Relaxed structures: CaPd2Zn2

In CaPd2Zn2, one Pd atom in 12 was replaced by Ag, In or Pt. All runs used one cell of 30 atoms, in which the atoms and the lattice relaxed.

CaPd2Zn2 (P4/mbm), relaxed in r2SCAN:
{"group": "P4/mbm", "cell": {"a": 7.486, "c": 2.959}, "sites": [["Ca", "2a", 0, 0, 0], ["Pd", "4h", 0.177, 0.677, 0.5], ["Zn", "4g", 0.1189, 0.3811, 0]]}

CaPd2Zn2 (P4/mbm), relaxed in PBEsol:
{"group": "P4/mbm", "cell": {"a": 7.444, "c": 2.93}, "sites": [["Ca", "2a", 0, 0, 0], ["Pd", "4h", 0.1764, 0.6764, 0.5], ["Zn", "4g", 0.1193, 0.3807, 0]]}

CaPd2Zn2 (P4/mbm), relaxed in HSE06:
{"group": "P4/mbm", "cell": {"a": 7.538, "c": 2.99}, "sites": [["Ca", "2a", 0, 0, 0], ["Pd", "4h", 0.1771, 0.6771, 0.5], ["Zn", "4g", 0.1192, 0.3808, 0]]}

CaPd2Zn2 (P4/mbm), relaxed in HSE12s:
{"group": "P4/mbm", "cell": {"a": 7.544, "c": 2.999}, "sites": [["Ca", "2a", 0, 0, 0], ["Pd", "4h", 0.1771, 0.6771, 0.5], ["Zn", "4g", 0.1192, 0.3808, 0]]}

Ag substituting for Pd in CaPd2Zn2 (P4/mbm), 1 in 12, relaxed in r2SCAN:
{"group": "Amm2", "cell": {"a": 8.891, "b": 10.628, "c": 10.614}, "sites": [["Ag", "2a", 0, 0, 0.6741], ["Ca", "4e", 0.5, 0.2483, 0.7498], ["Ca", "8f", 0.168, 0.247, 0.2504], ["Pd", "2a", 0, 0, 0.3261], ["Pd", "4c", 0.3325, 0, 0.6782], ["Pd", "4c", 0.3342, 0, 0.3211], ["Pd", "4d", 0, 0.1807, 0.9993], ["Pd", "8f", 0.3338, 0.1754, 0.0007], ["Zn", "2b", 0.5, 0, 0.1191], ["Zn", "2b", 0.5, 0, 0.8817], ["Zn", "4c", 0.1622, 0, 0.1192], ["Zn", "4c", 0.1685, 0, 0.884], ["Zn", "4e", 0.5, 0.1189, 0.4995], ["Zn", "8f", 0.174, 0.1198, 0.498]]}

Ag substituting for Pd in CaPd2Zn2 (P4/mbm), 1 in 12, relaxed in PBEsol:
{"group": "Amm2", "cell": {"a": 8.801, "b": 10.567, "c": 10.554}, "sites": [["Ag", "2a", 0, 0, 0.6743], ["Ca", "4e", 0.5, 0.2486, 0.7499], ["Ca", "8f", 0.168, 0.2471, 0.2504], ["Pd", "2a", 0, 0, 0.3259], ["Pd", "4c", 0.3327, 0, 0.6772], ["Pd", "4c", 0.3341, 0, 0.3222], ["Pd", "4d", 0, 0.1792, 0.9994], ["Pd", "8f", 0.3338, 0.1752, 0.0006], ["Zn", "2b", 0.5, 0, 0.1195], ["Zn", "2b", 0.5, 0, 0.8813], ["Zn", "4c", 0.1633, 0, 0.1195], ["Zn", "4c", 0.1686, 0, 0.8835], ["Zn", "4e", 0.5, 0.1193, 0.4996], ["Zn", "8f", 0.1725, 0.1202, 0.4981]]}

Ag substituting for Pd in CaPd2Zn2 (P4/mbm), 1 in 12, relaxed in HSE06:
{"group": "Amm2", "cell": {"a": 8.981, "b": 10.712, "c": 10.697}, "sites": [["Ag", "2a", 0, 0, 0.6745], ["Ca", "4e", 0.5, 0.2481, 0.7497], ["Ca", "8f", 0.1681, 0.2468, 0.2505], ["Pd", "2a", 0, 0, 0.3256], ["Pd", "4c", 0.3322, 0, 0.6782], ["Pd", "4c", 0.3342, 0, 0.3212], ["Pd", "4d", 0, 0.1804, 0.9994], ["Pd", "8f", 0.3339, 0.1758, 0.0007], ["Zn", "2b", 0.5, 0, 0.1194], ["Zn", "2b", 0.5, 0, 0.8816], ["Zn", "4c", 0.163, 0, 0.1194], ["Zn", "4c", 0.1696, 0, 0.8843], ["Zn", "4e", 0.5, 0.1191, 0.4994], ["Zn", "8f", 0.1737, 0.1201, 0.4978]]}

In substituting for Pd in CaPd2Zn2 (P4/mbm), 1 in 12, relaxed in r2SCAN:
{"group": "Amm2", "cell": {"a": 8.941, "b": 10.718, "c": 10.598}, "sites": [["Ca", "4e", 0.5, 0.2475, 0.7519], ["Ca", "8f", 0.1684, 0.2443, 0.2481], ["In", "2a", 0, 0, 0.6894], ["Pd", "2a", 0, 0, 0.32], ["Pd", "4c", 0.3302, 0, 0.6709], ["Pd", "4c", 0.333, 0, 0.3271], ["Pd", "4d", 0, 0.1663, 0.9935], ["Pd", "8f", 0.336, 0.1803, 0.0026], ["Zn", "2b", 0.5, 0, 0.1214], ["Zn", "2b", 0.5, 0, 0.8803], ["Zn", "4c", 0.1702, 0, 0.12], ["Zn", "4c", 0.1934, 0, 0.8874], ["Zn", "4e", 0.5, 0.1182, 0.5006], ["Zn", "8f", 0.1628, 0.1233, 0.4957]]}

In substituting for Pd in CaPd2Zn2 (P4/mbm), 1 in 12, relaxed in PBEsol:
{"group": "Amm2", "cell": {"a": 8.823, "b": 10.654, "c": 10.572}, "sites": [["Ca", "4e", 0.5, 0.2479, 0.7518], ["Ca", "8f", 0.1686, 0.2446, 0.2484], ["In", "2a", 0, 0, 0.6835], ["Pd", "2a", 0, 0, 0.3232], ["Pd", "4c", 0.3306, 0, 0.673], ["Pd", "4c", 0.3339, 0, 0.3254], ["Pd", "4d", 0, 0.1709, 0.9953], ["Pd", "8f", 0.3357, 0.1775, 0.0025], ["Zn", "2b", 0.5, 0, 0.121], ["Zn", "2b", 0.5, 0, 0.8801], ["Zn", "4c", 0.1668, 0, 0.1207], ["Zn", "4c", 0.1857, 0, 0.8875], ["Zn", "4e", 0.5, 0.119, 0.5007], ["Zn", "8f", 0.1683, 0.1233, 0.495]]}

In substituting for Pd in CaPd2Zn2 (P4/mbm), 1 in 12, relaxed in HSE06:
{"group": "Amm2", "cell": {"a": 9.035, "b": 10.794, "c": 10.685}, "sites": [["Ca", "4e", 0.5, 0.248, 0.7525], ["Ca", "8f", 0.1683, 0.2451, 0.248], ["In", "2a", 0, 0, 0.6857], ["Pd", "2a", 0, 0, 0.3215], ["Pd", "4c", 0.3297, 0, 0.6723], ["Pd", "4c", 0.3333, 0, 0.3261], ["Pd", "4d", 0, 0.1685, 0.9943], ["Pd", "8f", 0.3361, 0.1788, 0.0025], ["Zn", "2b", 0.5, 0, 0.1213], ["Zn", "2b", 0.5, 0, 0.8796], ["Zn", "4c", 0.1681, 0, 0.1207], ["Zn", "4c", 0.1891, 0, 0.8874], ["Zn", "4e", 0.5, 0.1187, 0.5014], ["Zn", "8f", 0.166, 0.1236, 0.4952]]}

Pt substituting for Pd in CaPd2Zn2 (P4/mbm), 1 in 12, relaxed in r2SCAN:
{"group": "Amm2", "cell": {"a": 8.868, "b": 10.577, "c": 10.598}, "sites": [["Ca", "4e", 0.5, 0.2491, 0.2505], ["Ca", "8f", 0.1661, 0.2484, 0.7494], ["Pd", "2a", 0, 0, 0.3202], ["Pd", "4c", 0.333, 0, 0.3242], ["Pd", "4c", 0.3336, 0, 0.6766], ["Pd", "4d", 0, 0.1751, 0.0012], ["Pd", "8f", 0.3333, 0.1776, 0.9998], ["Pt", "2a", 0, 0, 0.6789], ["Zn", "2b", 0.5, 0, 0.1191], ["Zn", "2b", 0.5, 0, 0.8811], ["Zn", "4c", 0.1668, 0, 0.8817], ["Zn", "4c", 0.1693, 0, 0.1193], ["Zn", "4e", 0.5, 0.1189, 0.5003], ["Zn", "8f", 0.1639, 0.1191, 0.4991]]}

Pt substituting for Pd in CaPd2Zn2 (P4/mbm), 1 in 12, relaxed in PBEsol:
{"group": "Amm2", "cell": {"a": 8.783, "b": 10.52, "c": 10.539}, "sites": [["Ca", "4e", 0.5, 0.2493, 0.2503], ["Ca", "8f", 0.1662, 0.2485, 0.7495], ["Pd", "2a", 0, 0, 0.3215], ["Pd", "4c", 0.3331, 0, 0.3245], ["Pd", "4c", 0.3335, 0, 0.676], ["Pd", "4d", 0, 0.175, 0.001], ["Pd", "8f", 0.3334, 0.1769, 0.9999], ["Pt", "2a", 0, 0, 0.678], ["Zn", "2b", 0.5, 0, 0.1194], ["Zn", "2b", 0.5, 0, 0.8806], ["Zn", "4c", 0.167, 0, 0.8814], ["Zn", "4c", 0.1686, 0, 0.1197], ["Zn", "4e", 0.5, 0.1193, 0.5002], ["Zn", "8f", 0.1646, 0.1196, 0.4992]]}

Pt substituting for Pd in CaPd2Zn2 (P4/mbm), 1 in 12, relaxed in HSE06:
{"group": "Amm2", "cell": {"a": 8.956, "b": 10.647, "c": 10.672}, "sites": [["Ca", "4e", 0.5, 0.2489, 0.2507], ["Ca", "8f", 0.1661, 0.2482, 0.7493], ["Pd", "2a", 0, 0, 0.3204], ["Pd", "4c", 0.333, 0, 0.3239], ["Pd", "4c", 0.3333, 0, 0.6771], ["Pd", "4d", 0, 0.1757, 0.0013], ["Pd", "8f", 0.3332, 0.1774, 0.9997], ["Pt", "2a", 0, 0, 0.6783], ["Zn", "2b", 0.5, 0, 0.1193], ["Zn", "2b", 0.5, 0, 0.8809], ["Zn", "4c", 0.1653, 0, 0.8813], ["Zn", "4c", 0.1687, 0, 0.1195], ["Zn", "4e", 0.5, 0.1192, 0.5005], ["Zn", "8f", 0.1641, 0.1193, 0.4992]]}

Pt substituting for Pd in CaPd2Zn2 (P4/mbm), 1 in 12, relaxed in HSE12s:
{"group": "Amm2", "cell": {"a": 8.979, "b": 10.655, "c": 10.68}, "sites": [["Ca", "4e", 0.5, 0.2488, 0.2508], ["Ca", "8f", 0.1661, 0.2482, 0.7492], ["Pd", "2a", 0, 0, 0.3204], ["Pd", "4c", 0.333, 0, 0.3239], ["Pd", "4c", 0.3332, 0, 0.6772], ["Pd", "4d", 0, 0.1757, 0.0014], ["Pd", "8f", 0.3332, 0.1774, 0.9996], ["Pt", "2a", 0, 0, 0.6782], ["Zn", "2b", 0.5, 0, 0.1194], ["Zn", "2b", 0.5, 0, 0.8808], ["Zn", "4c", 0.165, 0, 0.8812], ["Zn", "4c", 0.1687, 0, 0.1195], ["Zn", "4e", 0.5, 0.1193, 0.5006], ["Zn", "8f", 0.1641, 0.1193, 0.4992]]}
